Crystal record: AgPdSi2 (Cmcm)

AgPdSi2 was derived from LiNiSi2 (Cmcm; itself made from LaNiSi2 by substitution) by replacing Ni by Pd, then replacing Li by Ag.

PBE: plane-wave DFT (VASP), gave the structure
PET-OMat-S: machine-learned potential, relaxed for itself

Computing times, on virtual CPUs of a shared server
Method | k-points | One run
PBE (VASP) | 10×10×10 | 2.3 min on 6 CPUs
r2SCAN (VASP) | 10×10×10 | 3.7 min on 8 CPUs
PET-OMat-S | n/a | under 1 s on 1 CPU
One run is the wall time to compute the 8-atom cell from scratch, at fixed geometry with those k-points, plus any analysis of its bands, orbitals and charges, which differs between methods.

The density of states is a broadened average over interpolated bands, and can be 20% or more from the value at the Fermi level itself.

{"space_group": "Cmcm (No. 63)", "abc_angstrom": [3.727, 19.263, 3.691], "angles": [90, 90, 90], "sites": [["Ag", "4c", 0, 0.0976, 0.75], ["Si", "4c", 0, 0.5371, 0.25], ["Si", "4c", 0, 0.2497, 0.25], ["Pd", "4c", 0, 0.6643, 0.25]]}

At 0 K, PET-OMat-S finds almost no stiffness against one strain.

Property | PBE | PET-OMat-S
Formation energy (eV/atom) | −0.057 | −0.067
Volume per atom (Å³) | 16.56 | 16.56
Density of states at E_F (states/eV per atom) | 0.38 | n/a

It has no band gap in PBE, and the states at the Fermi level are mainly Pd d and Si p.